Relaxed structures: Pt3In5Ga

Films of Pt3In5Ga with (100) faces were cut to different thicknesses. Each has the bulk's composition, and bare surfaces. Indices refer to the conventional cell of the ordered crystal (I-4m2). On the cubic axes of the simpler crystal in which Ga and In aren't told apart, (100) is of the type {110}. The in-plane lattice was held at the bulk's, and all atoms relaxed.

The (100) surface of Pt3In5Ga (I-4m2), 4.5 Å film, relaxed in PBE:
18
Lattice="4.5365 0 0 0 19.2049 0 0 0 15.2674" pbc="T T F"
In 0 8.077 6.285
In 0 11.264 6.263
In 0 14.457 6.274
In 0 1.586 6.391
In 0 17.62 6.482
Pt 2.268 9.672 6.562
Pt 2.268 3.256 6.724
Ga 0 4.509 6.77
Pt 2.268 15.98 6.829
Pt 0 6.378 8.438
Pt 0 12.859 8.543
Ga 2.268 14.111 8.497
Pt 0 0.069 8.706
In 2.268 8.017 8.785
In 2.268 11.189 8.876
In 2.268 1.661 9.004
In 2.268 4.854 8.994
In 2.268 17.68 8.983

The (100) surface of Pt3In5Ga (I-4m2), 6.8 Å film, relaxed in PBE:
27
Lattice="4.5365 0 0 0 19.2049 0 0 0 17.5348" pbc="T T F"
In 0 1.472 6.282
In 0 11.362 6.316
In 0 14.402 6.327
In 0 17.571 6.376
Pt 2.268 3.169 6.618
In 0 8.156 6.584
Pt 2.268 9.75 6.632
Pt 2.268 15.918 6.664
Ga 0 4.435 6.845
In 2.268 1.527 8.767
In 2.268 4.835 8.767
Pt 0 6.308 8.767
In 2.268 8.015 8.767
In 2.268 11.427 8.767
Pt 0 13.077 8.767
Ga 2.268 14.447 8.767
In 2.268 17.604 8.767
Pt 0 19.162 8.767
Ga 0 4.435 10.689
Pt 2.268 3.169 10.917
Pt 2.268 9.75 10.903
Pt 2.268 15.918 10.871
In 0 8.156 10.951
In 0 11.362 11.218
In 0 14.402 11.207
In 0 17.571 11.159
In 0 1.472 11.253

The (100) surface of Pt3In5Ga (I-4m2), 9.1 Å film, relaxed in PBE:
36
Lattice="4.5365 0 0 0 19.2049 0 0 0 19.8023" pbc="T T F"
In 0 11.325 6.311
In 0 1.476 6.398
In 0 8.115 6.355
In 0 14.475 6.382
Pt 2.268 9.718 6.492
In 0 17.589 6.574
Pt 2.268 3.137 6.673
Ga 0 4.383 6.826
Pt 2.268 15.967 6.814
Pt 0 6.317 8.543
In 2.268 8.004 8.606
In 2.268 11.346 8.673
Pt 0 12.993 8.715
In 2.268 4.843 8.806
Ga 2.268 14.38 8.808
Pt 0 0.003 8.905
In 2.268 1.592 8.897
In 2.268 17.577 8.991
In 0 7.975 10.811
Pt 2.268 9.605 10.898
In 0 11.194 10.905
Ga 0 4.778 10.994
In 0 14.445 10.996
In 0 1.744 11.129
Pt 2.268 3.39 11.087
In 0 17.607 11.196
Pt 2.268 15.92 11.26
Pt 0 6.365 12.989
Ga 2.268 13.985 12.977
Pt 0 12.74 13.13
In 2.268 7.987 13.229
Pt 0 0.115 13.311
In 2.268 4.873 13.42
In 2.268 11.079 13.404
In 2.268 17.717 13.448
In 2.268 1.722 13.491
